Relaxed structures: RbKAuSb

In RbKAuSb, a fraction x of the Rb atoms was replaced by Cs. Every composition used one cell of 8 atoms with 2 of these sites, and the atoms and the lattice relaxed.

CsRbK2Au2Sb2 (Pm), relaxed in PBEsol:
{"group": "Pm", "cell": {"a": 6.542, "b": 6.71, "c": 6.875, "beta": 108.31}, "sites": [["Au", "2c", 0.6824, 0.2528, 0.3233], ["Cs", "1a", 0.1589, 0, 0.1759], ["K", "1a", 0.5009, 0, 0.8473], ["K", "1b", 0.1775, 0.5, 0.4835], ["Rb", "1b", 0.8346, 0.5, 0.8141], ["Sb", "1a", 0.9138, 0, 0.6007], ["Sb", "1b", 0.4181, 0.5, 0.0633]]}

CsKAuSb (Ama2), relaxed in PBEsol:
{"group": "Ama2", "cell": {"a": 6.841, "b": 7.854, "c": 11.019}, "sites": [["Au", "4a", 0, 0, 0.3162], ["Cs", "4b", 0.25, 0.3246, 0.4989], ["K", "4b", 0.25, 0.3242, 0.1656], ["Sb", "4b", 0.25, 0.2447, 0.835]]}
